Relaxed structures from a DFT study of I on C's site in SiC (F-43m)

They can include metastable forms, forms that only their symmetry keeps from distorting, and reference structures, such as a clean host or a free molecule. Many lattices were held, and may come from another functional.

A supercell with the defect (31 C, 1 I and 32 Si atoms, charge +3), relaxed in r2SCAN:
64
Lattice="0 8.7081 0 -8.7081 0 0 0 0 8.7081" pbc="T T T"
Si -4.329 0 0
Si -2.201 2.178 0
Si 0 4.379 0
Si -6.53 6.507 0
I -7.619 1.089 1.089
C -3.265 1.089 1.089
C -5.398 3.311 1.092
C -1.133 3.311 1.086
C -7.619 5.443 1.089
C -3.265 5.443 1.089
C -5.398 7.576 1.086
C -1.133 7.576 1.092
Si -2.201 0 2.178
Si -4.329 2.178 2.178
Si -6.53 4.38 2.178
Si -2.216 4.394 2.188
Si -4.315 6.493 2.188
Si 0 6.507 2.178
Si -0.287 2.465 2.465
Si -6.243 8.422 2.465
C -5.398 1.092 3.311
C -1.133 1.087 3.311
C -7.617 3.311 3.311
C -3.268 3.271 3.271
C -5.438 5.44 3.271
C -1.093 5.446 3.271
C -7.622 7.576 3.311
C -3.262 7.616 3.271
Si 0 0 4.379
Si -6.53 2.178 4.379
Si -2.216 2.188 4.394
Si -4.349 4.36 4.359
Si -0.01 4.394 4.394
Si -6.521 6.493 4.394
Si -2.182 6.527 4.359
Si -4.315 8.699 4.394
C -7.619 1.089 5.443
C -3.265 1.089 5.443
C -5.438 3.271 5.44
C -1.093 3.271 5.446
C -7.619 5.443 5.443
C -3.265 5.443 5.443
C -5.438 7.616 5.446
C -1.093 7.616 5.44
Si -6.53 0 6.507
Si -4.315 2.188 6.493
Si 0 2.178 6.507
Si -6.52 4.394 6.493
Si -2.182 4.36 6.527
Si -4.349 6.527 6.527
Si -0.01 6.493 6.493
Si -2.216 8.699 6.493
C -5.398 1.086 7.576
C -1.133 1.092 7.576
C -7.622 3.311 7.576
C -3.262 3.271 7.615
C -5.438 5.447 7.615
C -1.093 5.44 7.615
C -7.617 7.576 7.576
C -3.268 7.616 7.615
Si -6.244 2.465 8.421
Si -0.287 8.422 8.421
Si -4.315 4.394 8.698
Si -2.216 6.493 8.698

A supercell with the defect (107 C, 1 I and 108 Si atoms, charge +3), relaxed in r2SCAN:
216
Lattice="0 13.0622 0 -13.0622 0 0 0 0 13.0622" pbc="T T T"
Si -2.217 2.179 -0.001
Si -10.884 10.846 -0.001
I -11.972 1.091 1.087
C -7.61 1.089 1.089
C -3.276 1.088 1.089
C -9.745 3.318 1.089
C -5.443 3.27 1.089
C -1.14 3.317 1.089
C -11.974 5.453 1.089
C -7.596 5.467 1.096
C -3.29 5.466 1.082
C -9.793 7.62 1.089
C -5.443 7.62 1.089
C -1.093 7.62 1.089
C -11.974 9.787 1.089
C -7.597 9.773 1.082
C -3.29 9.773 1.096
C -9.746 11.922 1.089
C -1.141 11.922 1.091
C -5.443 11.969 1.089
Si -8.668 2.179 2.179
Si -4.366 2.183 2.183
Si -10.884 4.394 2.179
Si -6.522 4.363 2.182
Si -2.239 4.416 2.188
Si -8.7 6.541 2.182
Si -4.367 6.544 2.182
Si -0.006 6.543 2.183
Si -10.88 8.697 2.183
Si -6.519 8.696 2.182
Si -2.186 8.699 2.183
Si -8.647 10.824 2.188
Si -0.002 10.845 2.18
Si -4.364 10.877 2.183
Si -6.52 13.057 2.183
Si -2.218 13.06 2.18
Si -0.3 2.475 2.477
Si -10.588 12.763 2.477
C -9.746 1.089 3.317
C -5.443 1.089 3.27
C -1.141 1.087 3.318
C -11.974 3.317 3.317
C -7.616 3.269 3.27
C -3.277 3.273 3.274
C -9.793 5.447 3.27
C -5.444 5.447 3.27
C -1.097 5.453 3.274
C -11.974 7.62 3.27
C -7.616 7.619 3.27
C -3.271 7.62 3.271
C -9.79 9.786 3.274
C -5.443 9.792 3.271
C -1.093 9.792 3.27
C -11.976 11.922 3.318
C -7.61 11.966 3.274
C -3.271 11.969 3.27
Si -10.884 2.179 4.394
Si -6.522 2.182 4.363
Si -2.239 2.188 4.416
Si -8.703 4.36 4.36
Si -4.365 4.367 4.367
Si -0.011 4.416 4.416
Si -10.88 6.54 4.363
Si -6.53 6.533 4.361
Si -2.19 6.542 4.367
Si -8.696 8.697 4.367
Si -4.356 8.707 4.361
Si -0.006 8.699 4.363
Si -10.875 10.823 4.416
Si -6.521 10.873 4.367
Si -2.183 10.88 4.36
Si -8.647 13.052 4.416
Si -4.364 13.057 4.363
Si -0.002 13.06 4.395
C -9.793 3.269 5.447
C -5.444 3.27 5.448
C -7.619 5.444 5.444
C -3.27 5.447 5.447
C -9.793 7.619 5.448
C -5.443 7.62 5.445
C -1.094 7.62 5.448
C -7.616 9.792 5.447
C -3.267 9.795 5.444
C -5.443 11.969 5.448
C -1.093 11.969 5.448
C -11.974 1.088 5.453
C -7.597 1.095 5.467
C -3.29 1.081 5.467
C -1.097 3.273 5.454
C -11.967 5.466 5.467
C -11.982 9.773 5.467
C -9.79 11.966 5.454
Si -8.7 2.182 6.54
Si -4.367 2.182 6.544
Si -0.006 2.183 6.543
Si -10.88 4.363 6.54
Si -6.53 4.361 6.533
Si -2.19 4.367 6.542
Si -8.702 6.533 6.533
Si -4.358 6.535 6.535
Si -0.005 6.544 6.544
Si -10.881 8.696 6.544
Si -6.528 8.705 6.535
Si -2.184 8.707 6.533
Si -8.696 10.873 6.542
Si -4.356 10.879 6.533
Si -0.006 10.877 6.541
Si -10.88 13.057 6.543
Si -6.519 13.058 6.544
Si -2.186 13.057 6.541
C -9.793 1.089 7.62
C -5.443 1.088 7.62
C -1.093 1.089 7.62
C -11.974 3.27 7.62
C -7.615 3.27 7.619
C -3.271 3.27 7.621
C -9.793 5.447 7.619
C -5.443 5.445 7.62
C -1.093 5.447 7.621
C -11.975 7.62 7.62
C -7.618 7.62 7.62
C -3.268 7.62 7.62
C -9.793 9.792 7.621
C -5.443 9.794 7.62
C -1.094 9.792 7.62
C -11.974 11.969 7.62
C -7.616 11.969 7.621
C -3.271 11.969 7.62
Si -10.88 2.183 8.696
Si -6.519 2.182 8.696
Si -2.186 2.182 8.699
Si -8.695 4.367 8.697
Si -4.356 4.361 8.707
Si -0.005 4.363 8.699
Si -10.88 6.544 8.696
Si -6.527 6.535 8.704
Si -2.184 6.533 8.707
Si -8.702 8.707 8.707
Si -4.358 8.705 8.705
Si -0.005 8.696 8.696
Si -10.88 10.877 8.699
Si -6.53 10.879 8.707
Si -2.19 10.873 8.698
Si -8.7 13.058 8.699
Si -4.367 13.058 8.696
Si -0.006 13.057 8.697
C -11.974 1.089 9.787
C -7.596 1.082 9.773
C -3.29 1.095 9.774
C -9.789 3.274 9.786
C -5.442 3.27 9.792
C -1.093 3.269 9.793
C -7.616 5.447 9.793
C -3.267 5.444 9.796
C -11.981 5.467 9.773
C -9.793 7.621 9.792
C -5.443 7.62 9.795
C -1.093 7.619 9.793
C -11.967 9.773 9.774
C -7.619 9.796 9.796
C -3.27 9.792 9.793
C -9.793 11.97 9.793
C -5.444 11.969 9.793
C -1.097 11.966 9.787
Si -10.884 -0.001 10.845
Si -8.646 2.189 10.823
Si -0.002 2.179 10.845
Si -10.874 4.417 10.823
Si -0.011 10.824 10.824
Si -2.239 13.052 10.824
Si -4.363 2.182 10.877
Si -6.52 4.367 10.872
Si -2.183 4.36 10.88
Si -8.695 6.543 10.872
Si -4.356 6.533 10.879
Si -0.005 6.541 10.877
Si -10.88 8.699 10.877
Si -6.53 8.707 10.879
Si -2.19 8.697 10.873
Si -8.703 10.88 10.88
Si -4.365 10.873 10.873
Si -6.522 13.058 10.877
C -9.745 1.088 11.922
C -1.14 1.089 11.923
C -11.974 3.318 11.922
C -11.974 11.922 11.923
C -5.443 1.089 11.97
C -7.609 3.274 11.966
C -3.27 3.269 11.97
C -5.442 5.447 11.97
C -1.093 5.447 11.97
C -9.789 5.454 11.966
C -11.974 7.62 11.97
C -7.615 7.621 11.97
C -3.271 7.619 11.97
C -9.793 9.793 11.97
C -5.444 9.792 11.97
C -1.097 9.786 11.967
C -7.616 11.97 11.97
C -3.277 11.966 11.967
Si -10.584 2.479 12.761
Si -0.3 12.763 12.765
Si -8.668 -0.001 13.061
Si -6.519 2.183 13.057
Si -8.646 4.417 13.051
Si -4.363 4.363 13.057
Si -0.002 4.394 13.061
Si -10.88 6.543 13.057
Si -6.519 6.544 13.057
Si -2.186 6.54 13.058
Si -8.7 8.699 13.057
Si -4.367 8.696 13.058
Si -0.006 8.697 13.057
Si -2.239 10.823 13.052
Si -6.522 10.877 13.058
Si -4.366 13.057 13.057

A supercell with the defect (31 C, 1 I and 32 Si atoms, charge +3), relaxed in HSE06 with r2SCAN's correction to the forces for the k-mesh:
64
Lattice="0 8.6873 0 -8.6873 0 0 0 0 8.6873" pbc="T T T"
Si -4.32 0.001 0
Si -2.197 2.174 0
Si -0.001 4.369 0
Si -6.516 6.493 0
I -7.604 1.085 1.089
C -3.26 1.086 1.088
C -5.388 3.301 1.092
C -1.133 3.302 1.084
C -7.604 5.429 1.088
C -3.26 5.429 1.088
C -5.387 7.557 1.084
C -1.132 7.557 1.091
Si -2.196 0.001 2.172
Si -4.32 2.174 2.173
Si -6.516 4.369 2.173
Si -2.211 4.384 2.182
Si -4.305 6.478 2.182
Si -0.001 6.493 2.172
Si -0.289 2.462 2.461
Si -6.227 8.4 2.461
C -5.387 1.089 3.305
C -1.132 1.082 3.304
C -7.6 3.302 3.304
C -3.262 3.262 3.264
C -5.427 5.427 3.264
C -1.092 5.432 3.264
C -7.607 7.557 3.304
C -3.257 7.597 3.264
Si -4.339 4.35 4.349
Si -2.177 6.512 4.349
Si -0.001 0.001 4.368
Si -6.516 2.174 4.368
Si -2.211 2.183 4.383
Si -0.01 4.384 4.383
Si -6.506 6.478 4.383
Si -4.305 8.679 4.383
C -7.604 1.086 5.432
C -3.26 1.086 5.432
C -5.428 3.262 5.43
C -1.093 3.262 5.434
C -7.604 5.429 5.432
C -3.26 5.429 5.432
C -5.427 7.597 5.434
C -1.092 7.597 5.429
Si -6.516 0.001 6.492
Si -4.305 2.183 6.477
Si -0.001 2.174 6.492
Si -6.506 4.384 6.477
Si -2.177 4.35 6.511
Si -4.339 6.512 6.511
Si -0.011 6.478 6.477
Si -2.211 8.679 6.477
C -5.388 1.082 7.56
C -1.133 1.089 7.559
C -7.608 3.301 7.56
C -3.258 3.262 7.599
C -5.428 5.432 7.599
C -1.093 5.427 7.599
C -7.6 7.557 7.559
C -3.262 7.597 7.599
Si -6.228 2.461 8.4
Si -0.289 8.401 8.399
Si -4.305 4.384 8.678
Si -2.211 6.478 8.678

A supercell with the defect (31 C, 1 I and 32 Si atoms, charge +3), relaxed in PBEsol with r2SCAN's correction to the forces for the k-mesh:
64
Lattice="0 8.7165 0 -8.7165 0 0 0 0 8.7165" pbc="T T T"
Si -4.335 0.001 0
Si -2.203 2.181 0
Si -0.001 4.384 0
Si -6.538 6.515 0
I -7.629 1.09 1.091
C -3.271 1.089 1.092
C -5.404 3.314 1.098
C -1.137 3.314 1.086
C -7.629 5.448 1.092
C -3.271 5.447 1.092
C -5.404 7.581 1.086
C -1.138 7.581 1.099
Si -2.204 0.001 2.18
Si -4.335 2.181 2.18
Si -6.538 4.384 2.18
Si -2.218 4.399 2.19
Si -4.32 6.5 2.19
Si -0.001 6.515 2.18
Si -0.294 2.473 2.473
Si -6.245 8.424 2.473
C -5.404 1.095 3.316
C -1.138 1.082 3.317
C -7.623 3.314 3.316
C -3.273 3.273 3.275
C -5.446 5.445 3.275
C -1.096 5.45 3.275
C -7.636 7.581 3.317
C -3.269 7.622 3.275
Si -0.001 0.001 4.383
Si -6.538 2.181 4.382
Si -2.219 2.191 4.398
Si -4.353 4.365 4.364
Si -0.011 4.399 4.398
Si -6.527 6.5 4.398
Si -2.185 6.534 4.364
Si -4.32 8.708 4.398
C -7.629 1.089 5.45
C -5.446 3.273 5.448
C -1.096 7.622 5.448
C -3.271 1.089 5.45
C -1.096 3.273 5.452
C -7.629 5.447 5.45
C -3.271 5.448 5.45
C -5.446 7.622 5.452
Si -6.538 0.001 6.514
Si -4.319 2.191 6.499
Si -0.001 2.181 6.514
Si -6.527 4.399 6.499
Si -2.185 4.365 6.533
Si -4.353 6.534 6.533
Si -0.011 6.5 6.499
Si -2.218 8.708 6.499
C -5.404 1.083 7.583
C -1.137 1.095 7.584
C -7.635 3.314 7.584
C -3.269 3.273 7.625
C -5.446 5.45 7.625
C -1.096 5.445 7.625
C -7.623 7.581 7.584
C -3.273 7.622 7.625
Si -6.244 2.475 8.423
Si -0.294 8.424 8.424
Si -4.319 4.399 8.706
Si -2.219 6.5 8.707
